Computed properties of FeMnPtNi (P2/m)

This crystal was built from FeCoPtNi (P2/m; itself made from NiPt by substitution) by replacing Co by Mn.

How was it computed?
GPAW relaxed the cell in PBEsol, with GPAW's PBE PAW data sets, plane waves to 650 eV, Gaussian smearing of 0.1 eV. A copy was also relaxed with the machine-learned potential SevenNet-0.

Computing times, on virtual CPUs of a shared server
Method | k-points | One run
PBEsol (GPAW) | 9×14×9 | 4.2 min on 8 CPUs
SevenNet-0 | n/a | under 1 s on 1 CPU
One run is the wall time to compute the 4-atom cell from scratch, at fixed geometry with those k-points, plus any analysis of its bands, orbitals and charges, which differs between methods.

The formation energy's elemental references include antiferromagnetic fcc Mn. Bulk FeMnPtNi was computed with parallel spins. At its relaxed geometry under PBEsol, one antiparallel start ends about 35 meV per magnetic atom lower, so the moment, gap and stability given are not the ground state's.

Where are the atoms?
{"space_group": "P2/m (No. 10)", "abc_angstrom": [4.406, 2.614, 4.468], "angles": [90, 108.49, 90], "sites": [["Fe", "1a", 0, 0, 0], ["Mn", "1e", 0.5, 0.5, 0], ["Ni", "1f", 0, 0.5, 0.5], ["Pt", "1g", 0.5, 0, 0.5]]}

What does the calculation predict?
Method | Formation energy (eV/atom) | Spin moment per atom (μB) | Volume per atom (Å³) | Bulk modulus (GPa)
PBEsol | 0.017 | 1.37 | 12.20 | n/a
SevenNet-0 | −0.028 | n/a | 12.09 | 187

It has no band gap in PBEsol, and the states at the Fermi level are mainly Mn d and Fe d. In Quantum ESPRESSO, PBEsol gives a spin moment per atom of 1.50 μB. Local-orbital PBE in the program SIESTA disagrees on the spin moment per atom, giving 1.83 μB. Local-orbital PBE in the program CP2K has no result, as it didn't converge within the allowed steps.

What is known of its stability?
At 0 K, SevenNet-0 finds it unstable, with imaginary vibration at the zone centre (down to 40i cm⁻¹).